Relaxed structures: MgCd4S4Te

A uniaxial stress strained MgCd4S4Te along [0001]. Positive strain is tensile. Indices refer to the conventional cell of the ordered crystal (R3m). The atoms and the rest of the lattice relaxed, so that the only stress is the imposed one.

MgCd4S4Te (R3m), relaxed in HSE06:
{"group": "R3m", "cell": {"a": 4.226, "c": 51.734}, "sites": [["Cd", "3a", 0, 0, 0.1384], ["Cd", "3a", 0, 0, 0.2681], ["Cd", "3a", 0, 0, 0.5366], ["Cd", "3a", 0, 0, 0.7258], ["Mg", "3a", 0, 0, 0.9976], ["S", "3a", 0, 0, 0.2187], ["S", "3a", 0, 0, 0.4872], ["S", "3a", 0, 0, 0.6769], ["S", "3a", 0, 0, 0.9503], ["Te", "3a", 0, 0, 0.0837]]}

MgCd4S4Te (R3m), relaxed in PBEsol:
{"group": "R3m", "cell": {"a": 4.19, "c": 51.198}, "sites": [["Cd", "3a", 0, 0, 0.1386], ["Cd", "3a", 0, 0, 0.268], ["Cd", "3a", 0, 0, 0.5367], ["Cd", "3a", 0, 0, 0.7258], ["Mg", "3a", 0, 0, 0.9977], ["S", "3a", 0, 0, 0.2186], ["S", "3a", 0, 0, 0.4872], ["S", "3a", 0, 0, 0.6769], ["S", "3a", 0, 0, 0.9499], ["Te", "3a", 0, 0, 0.0839]]}

MgCd4S4Te (R3m), relaxed in r2SCAN:
{"group": "R3m", "cell": {"a": 4.223, "c": 51.674}, "sites": [["Cd", "3a", 0, 0, 0.1385], ["Cd", "3a", 0, 0, 0.2681], ["Cd", "3a", 0, 0, 0.5367], ["Cd", "3a", 0, 0, 0.7257], ["Mg", "3a", 0, 0, 0.9976], ["S", "3a", 0, 0, 0.2187], ["S", "3a", 0, 0, 0.4873], ["S", "3a", 0, 0, 0.6767], ["S", "3a", 0, 0, 0.9502], ["Te", "3a", 0, 0, 0.0838]]}

MgCd4S4Te (R3m), relaxed in r2SCAN+SOC:
{"group": "R3m", "cell": {"a": 4.221, "c": 51.675}, "sites": [["Cd", "3a", 0, 0, 0.1385], ["Cd", "3a", 0, 0, 0.268], ["Cd", "3a", 0, 0, 0.5367], ["Cd", "3a", 0, 0, 0.7257], ["Mg", "3a", 0, 0, 0.9976], ["S", "3a", 0, 0, 0.2187], ["S", "3a", 0, 0, 0.4873], ["S", "3a", 0, 0, 0.6767], ["S", "3a", 0, 0, 0.9502], ["Te", "3a", 0, 0, 0.0838]]}

MgCd4S4Te (R3m), relaxed in HISS:
{"group": "R3m", "cell": {"a": 4.206, "c": 51.465}, "sites": [["Cd", "3a", 0, 0, 0.1385], ["Cd", "3a", 0, 0, 0.268], ["Cd", "3a", 0, 0, 0.5366], ["Cd", "3a", 0, 0, 0.7259], ["Mg", "3a", 0, 0, 0.9976], ["S", "3a", 0, 0, 0.2187], ["S", "3a", 0, 0, 0.4872], ["S", "3a", 0, 0, 0.677], ["S", "3a", 0, 0, 0.9501], ["Te", "3a", 0, 0, 0.0837]]}

MgCd4S4Te (R3m), -1.2% uniaxial strain along [0001], relaxed in HSE06:
{"group": "R3m", "cell": {"a": 4.242, "c": 51.112}, "sites": [["Cd", "3a", 0, 0, 0.1387], ["Cd", "3a", 0, 0, 0.2684], ["Cd", "3a", 0, 0, 0.5369], ["Cd", "3a", 0, 0, 0.7259], ["Mg", "3a", 0, 0, 0.9978], ["S", "3a", 0, 0, 0.2185], ["S", "3a", 0, 0, 0.4871], ["S", "3a", 0, 0, 0.6765], ["S", "3a", 0, 0, 0.9501], ["Te", "3a", 0, 0, 0.0835]]}

MgCd4S4Te (R3m), -1.2% uniaxial strain along [0001], relaxed in PBEsol:
{"group": "R3m", "cell": {"a": 4.206, "c": 50.583}, "sites": [["Cd", "3a", 0, 0, 0.1389], ["Cd", "3a", 0, 0, 0.2683], ["Cd", "3a", 0, 0, 0.537], ["Cd", "3a", 0, 0, 0.7259], ["Mg", "3a", 0, 0, 0.9979], ["S", "3a", 0, 0, 0.2184], ["S", "3a", 0, 0, 0.487], ["S", "3a", 0, 0, 0.6765], ["S", "3a", 0, 0, 0.9497], ["Te", "3a", 0, 0, 0.0837]]}

MgCd4S4Te (R3m), -1.2% uniaxial strain along [0001], relaxed in r2SCAN:
{"group": "R3m", "cell": {"a": 4.238, "c": 51.053}, "sites": [["Cd", "3a", 0, 0, 0.2742], ["Cd", "3a", 0, 0, 0.463], ["Cd", "3a", 0, 0, 0.7317], ["Cd", "3a", 0, 0, 0.8611], ["Mg", "3a", 0, 0, 0.0022], ["S", "3a", 0, 0, 0.05], ["S", "3a", 0, 0, 0.3236], ["S", "3a", 0, 0, 0.5129], ["S", "3a", 0, 0, 0.7815], ["Te", "3a", 0, 0, 0.9164]]}

MgCd4S4Te (R3m), -1.2% uniaxial strain along [0001], relaxed in HISS:
{"group": "R3m", "cell": {"a": 4.221, "c": 50.849}, "sites": [["Cd", "3a", 0, 0, 0.1388], ["Cd", "3a", 0, 0, 0.2683], ["Cd", "3a", 0, 0, 0.5369], ["Cd", "3a", 0, 0, 0.726], ["Mg", "3a", 0, 0, 0.9978], ["S", "3a", 0, 0, 0.2185], ["S", "3a", 0, 0, 0.4871], ["S", "3a", 0, 0, 0.6766], ["S", "3a", 0, 0, 0.9499], ["Te", "3a", 0, 0, 0.0836]]}

MgCd4S4Te (R3m), +1.2% uniaxial strain along [0001], relaxed in HSE06:
{"group": "R3m", "cell": {"a": 4.212, "c": 52.354}, "sites": [["Cd", "3a", 0, 0, 0.1381], ["Cd", "3a", 0, 0, 0.2678], ["Cd", "3a", 0, 0, 0.5364], ["Cd", "3a", 0, 0, 0.7257], ["Mg", "3a", 0, 0, 0.9975], ["S", "3a", 0, 0, 0.2189], ["S", "3a", 0, 0, 0.4874], ["S", "3a", 0, 0, 0.6772], ["S", "3a", 0, 0, 0.9505], ["Te", "3a", 0, 0, 0.0838]]}

MgCd4S4Te (R3m), +1.2% uniaxial strain along [0001], relaxed in PBEsol:
{"group": "R3m", "cell": {"a": 4.175, "c": 51.812}, "sites": [["Cd", "3a", 0, 0, 0.2743], ["Cd", "3a", 0, 0, 0.4636], ["Cd", "3a", 0, 0, 0.7323], ["Cd", "3a", 0, 0, 0.8616], ["Mg", "3a", 0, 0, 0.0025], ["S", "3a", 0, 0, 0.0499], ["S", "3a", 0, 0, 0.3227], ["S", "3a", 0, 0, 0.5126], ["S", "3a", 0, 0, 0.7812], ["Te", "3a", 0, 0, 0.9159]]}

MgCd4S4Te (R3m), +1.2% uniaxial strain along [0001], relaxed in r2SCAN:
{"group": "R3m", "cell": {"a": 4.208, "c": 52.293}, "sites": [["Cd", "3a", 0, 0, 0.1382], ["Cd", "3a", 0, 0, 0.2678], ["Cd", "3a", 0, 0, 0.5364], ["Cd", "3a", 0, 0, 0.7256], ["Mg", "3a", 0, 0, 0.9974], ["S", "3a", 0, 0, 0.2189], ["S", "3a", 0, 0, 0.4875], ["S", "3a", 0, 0, 0.6771], ["S", "3a", 0, 0, 0.9504], ["Te", "3a", 0, 0, 0.0839]]}

MgCd4S4Te (R3m), +1.2% uniaxial strain along [0001], relaxed in HISS:
{"group": "R3m", "cell": {"a": 4.191, "c": 52.084}, "sites": [["Cd", "3a", 0, 0, 0.2742], ["Cd", "3a", 0, 0, 0.4637], ["Cd", "3a", 0, 0, 0.7322], ["Cd", "3a", 0, 0, 0.8618], ["Mg", "3a", 0, 0, 0.0026], ["S", "3a", 0, 0, 0.0497], ["S", "3a", 0, 0, 0.3227], ["S", "3a", 0, 0, 0.5126], ["S", "3a", 0, 0, 0.7811], ["Te", "3a", 0, 0, 0.9161]]}

MgCd4S4Te (R3m), +2.4% uniaxial strain along [0001], relaxed in HSE06:
{"group": "R3m", "cell": {"a": 4.198, "c": 52.975}, "sites": [["Cd", "3a", 0, 0, 0.2744], ["Cd", "3a", 0, 0, 0.4639], ["Cd", "3a", 0, 0, 0.7324], ["Cd", "3a", 0, 0, 0.8621], ["Mg", "3a", 0, 0, 0.0027], ["S", "3a", 0, 0, 0.0494], ["S", "3a", 0, 0, 0.3225], ["S", "3a", 0, 0, 0.5124], ["S", "3a", 0, 0, 0.7809], ["Te", "3a", 0, 0, 0.916]]}

MgCd4S4Te (R3m), +2.4% uniaxial strain along [0001], relaxed in PBEsol:
{"group": "R3m", "cell": {"a": 4.16, "c": 52.426}, "sites": [["Cd", "3a", 0, 0, 0.1382], ["Cd", "3a", 0, 0, 0.2674], ["Cd", "3a", 0, 0, 0.5362], ["Cd", "3a", 0, 0, 0.7256], ["Mg", "3a", 0, 0, 0.9973], ["S", "3a", 0, 0, 0.2189], ["S", "3a", 0, 0, 0.4876], ["S", "3a", 0, 0, 0.6776], ["S", "3a", 0, 0, 0.9503], ["Te", "3a", 0, 0, 0.0842]]}

MgCd4S4Te (R3m), +2.4% uniaxial strain along [0001], relaxed in r2SCAN:
{"group": "R3m", "cell": {"a": 4.193, "c": 52.913}, "sites": [["Cd", "3a", 0, 0, 0.2744], ["Cd", "3a", 0, 0, 0.4638], ["Cd", "3a", 0, 0, 0.7324], ["Cd", "3a", 0, 0, 0.8621], ["Mg", "3a", 0, 0, 0.0027], ["S", "3a", 0, 0, 0.0494], ["S", "3a", 0, 0, 0.3226], ["S", "3a", 0, 0, 0.5124], ["S", "3a", 0, 0, 0.7809], ["Te", "3a", 0, 0, 0.9159]]}

MgCd4S4Te (R3m), +2.4% uniaxial strain along [0001], relaxed in r2SCAN+SOC:
{"group": "R3m", "cell": {"a": 4.191, "c": 52.908}, "sites": [["Cd", "3a", 0, 0, 0.138], ["Cd", "3a", 0, 0, 0.2676], ["Cd", "3a", 0, 0, 0.5362], ["Cd", "3a", 0, 0, 0.7255], ["Mg", "3a", 0, 0, 0.9973], ["S", "3a", 0, 0, 0.2191], ["S", "3a", 0, 0, 0.4876], ["S", "3a", 0, 0, 0.6774], ["S", "3a", 0, 0, 0.9506], ["Te", "3a", 0, 0, 0.0841]]}

MgCd4S4Te (R3m), +2.4% uniaxial strain along [0001], relaxed in HISS:
{"group": "R3m", "cell": {"a": 4.177, "c": 52.702}, "sites": [["Cd", "3a", 0, 0, 0.2743], ["Cd", "3a", 0, 0, 0.4639], ["Cd", "3a", 0, 0, 0.7325], ["Cd", "3a", 0, 0, 0.862], ["Mg", "3a", 0, 0, 0.0027], ["S", "3a", 0, 0, 0.0495], ["S", "3a", 0, 0, 0.3224], ["S", "3a", 0, 0, 0.5124], ["S", "3a", 0, 0, 0.781], ["Te", "3a", 0, 0, 0.916]]}

MgCd4S4Te (R3m), +2.4% uniaxial strain along [0001], other dimensions held, relaxed in HSE06:
{"group": "R3m", "cell": {"a": 4.226, "c": 52.975}, "sites": [["Cd", "3a", 0, 0, 0.2742], ["Cd", "3a", 0, 0, 0.4638], ["Cd", "3a", 0, 0, 0.7323], ["Cd", "3a", 0, 0, 0.862], ["Mg", "3a", 0, 0, 0.0026], ["S", "3a", 0, 0, 0.0495], ["S", "3a", 0, 0, 0.3225], ["S", "3a", 0, 0, 0.5125], ["S", "3a", 0, 0, 0.781], ["Te", "3a", 0, 0, 0.9162]]}

MgCd4S4Te (R3m), +2.4% uniaxial strain along [0001], other dimensions held, relaxed in PBEsol:
{"group": "R3m", "cell": {"a": 4.19, "c": 52.426}, "sites": [["Cd", "3a", 0, 0, 0.1383], ["Cd", "3a", 0, 0, 0.2675], ["Cd", "3a", 0, 0, 0.5363], ["Cd", "3a", 0, 0, 0.7258], ["Mg", "3a", 0, 0, 0.9974], ["S", "3a", 0, 0, 0.2188], ["S", "3a", 0, 0, 0.4875], ["S", "3a", 0, 0, 0.6776], ["S", "3a", 0, 0, 0.9502], ["Te", "3a", 0, 0, 0.0841]]}

MgCd4S4Te (R3m), +2.4% uniaxial strain along [0001], other dimensions held, relaxed in r2SCAN:
{"group": "R3m", "cell": {"a": 4.223, "c": 52.913}, "sites": [["Cd", "3a", 0, 0, 0.2743], ["Cd", "3a", 0, 0, 0.4637], ["Cd", "3a", 0, 0, 0.7324], ["Cd", "3a", 0, 0, 0.8619], ["Mg", "3a", 0, 0, 0.0027], ["S", "3a", 0, 0, 0.0495], ["S", "3a", 0, 0, 0.3226], ["S", "3a", 0, 0, 0.5125], ["S", "3a", 0, 0, 0.781], ["Te", "3a", 0, 0, 0.9161]]}

MgCd4S4Te (R3m), +2.4% uniaxial strain along [0001], other dimensions held, relaxed in HISS:
{"group": "R3m", "cell": {"a": 4.206, "c": 52.702}, "sites": [["Cd", "3a", 0, 0, 0.1381], ["Cd", "3a", 0, 0, 0.2676], ["Cd", "3a", 0, 0, 0.5362], ["Cd", "3a", 0, 0, 0.7259], ["Mg", "3a", 0, 0, 0.9973], ["S", "3a", 0, 0, 0.2189], ["S", "3a", 0, 0, 0.4875], ["S", "3a", 0, 0, 0.6776], ["S", "3a", 0, 0, 0.9504], ["Te", "3a", 0, 0, 0.0839]]}
